Relaxed structures: Ca2CuO3

The outermost plane of Ca on both faces of a (001) film of Ca2CuO3 was replaced by Mg or Sr. The film has 12 atoms in its cell. They relaxed, at the in-plane lattice that an earlier step gave it.

A (001) film of Ca2CuO3, about 12 Å thick, relaxed in PBEsol (GPAW):
12
Lattice="3.7809 0 0 0 3.2365 0 0 0 22.8792" pbc="T T F"
O 0 1.618 6.476
Ca 1.89 0 6.644
Cu 0 1.618 8.412
O 1.89 1.618 8.401
Ca 1.89 0 10.224
O 0 1.618 10.363
O 1.89 0 12.516
Ca 0 1.618 12.655
O 0 0 14.478
Cu 1.89 0 14.467
Ca 0 1.618 16.235
O 1.89 0 16.403

A (001) film of Ca2CuO3, about 12 Å thick, relaxed in PBE (CP2K):
12
Lattice="3.7809 0 0 0 3.2365 0 0 0 22.8792" pbc="T T F"
O 0 1.618 6.346
Ca 1.89 0 6.501
Cu 0 1.618 8.331
O 1.89 1.618 8.32
Ca 1.89 0 10.197
O 0 1.618 10.332
O 1.89 0 12.547
Ca 0 1.618 12.682
Cu 1.89 0 14.548
O 0 0 14.56
Ca 0 1.618 16.378
O 1.89 0 16.534

A (001) film of Ca2CuO3, about 12 Å thick, with Mg for the outermost Ca, relaxed in PBEsol (GPAW):
12
Lattice="3.7809 0 0 0 3.2365 0 0 0 22.8903" pbc="T T F"
O 0 1.618 6.541
Mg 1.89 0 6.842
O 1.89 1.618 8.341
Cu 0 1.618 8.427
Ca 1.89 0 10.231
O 0 1.618 10.38
O 1.89 0 12.511
Ca 0 1.618 12.659
O 0 0 14.549
Cu 1.89 0 14.463
Mg 0 1.618 16.048
O 1.89 0 16.35

A (001) film of Ca2CuO3, about 12 Å thick, with Mg for the outermost Ca, relaxed in PBE (CP2K):
12
Lattice="3.7809 0 0 0 3.2365 0 0 0 22.8903" pbc="T T F"
O 0 1.618 6.413
Mg 1.89 0 6.677
Cu 0 1.618 8.343
O 1.89 1.618 8.256
Ca 1.89 0 10.203
O 0 1.618 10.344
O 1.89 0 12.546
Ca 0 1.618 12.687
Cu 1.89 0 14.547
O 0 0 14.634
Mg 0 1.618 16.213
O 1.89 0 16.477

A (001) film of Ca2CuO3, about 12 Å thick, with Sr for the outermost Ca, relaxed in PBEsol (GPAW):
12
Lattice="3.7809 0 0 0 3.2365 0 0 0 22.8903" pbc="T T F"
O 0 1.618 6.437
Sr 1.89 0 6.511
Cu 0 1.618 8.411
O 1.89 1.618 8.441
Ca 1.89 0 10.229
O 0 1.618 10.363
O 1.89 0 12.527
Ca 0 1.618 12.662
O 0 0 14.449
Cu 1.89 0 14.479
Sr 0 1.618 16.38
O 1.89 0 16.454

A (001) film of Ca2CuO3, about 12 Å thick, with Sr for the outermost Ca, relaxed in PBE (CP2K):
12
Lattice="3.7809 0 0 0 3.2365 0 0 0 22.8903" pbc="T T F"
O 0 1.618 6.295
Sr 1.89 0 6.362
Cu 0 1.618 8.331
O 1.89 1.618 8.36
Ca 1.89 0 10.201
O 0 1.618 10.333
O 1.89 0 12.557
Ca 0 1.618 12.689
O 0 0 14.531
Cu 1.89 0 14.559
Sr 0 1.618 16.528
O 1.89 0 16.595
